Trigonal Hg3Se2Te from first principles

This crystal was derived from Cd3Se2Te (P3m1; itself made from CdSe by substitution) by replacing Cd by Hg.

How was it computed?
PBEsol: plane-wave DFT (VASP), gave the structure
PET-MAD-S 1.6: machine-learned potential, relaxed for itself

Computing times, on virtual CPUs of a shared server
Method | k-points | One run
PBEsol (VASP) | 7×7×1 | 3.4 min on 1 CPU
r2SCAN (VASP) | 7×7×1 | 14 min on 2 CPUs
PET-MAD-S 1.6 | n/a | under 1 s on 1 CPU
One run is the wall time to compute the 12-atom cell from scratch, at fixed geometry with those k-points, plus any analysis of its bands, orbitals and charges, which differs between methods.

Where are the atoms?
Trigonal, P3m1 (No. 156), with a = 4.432 Å, c = 21.784 Å
Se 1b (1/3, 2/3, 0.2861), 1c (2/3, 1/3, 0.1256), 1b (1/3, 2/3, 0.6256), 1b (1/3, 2/3, 0.9651)
Hg 1b (1/3, 2/3, 0.1632), 1c (2/3, 1/3, 0.3243), 1b (1/3, 2/3, 0.5037), 1c (2/3, 1/3, 0.6642), 1b (1/3, 2/3, 0.8433), 1c (2/3, 1/3, 0.0029)
Te 1c (2/3, 1/3, 0.4541), 1c (2/3, 1/3, 0.7936)

What does the calculation predict?
Method | Formation energy (eV/atom) | Volume per atom (Å³)
PBEsol | −0.162 | 30.87
PET-MAD-S 1.6 | −0.230 | 31.67

It has no band gap in PBEsol.

What is known of its stability?
At 0 K, PET-MAD-S 1.6 finds a vibration that is very soft or unstable.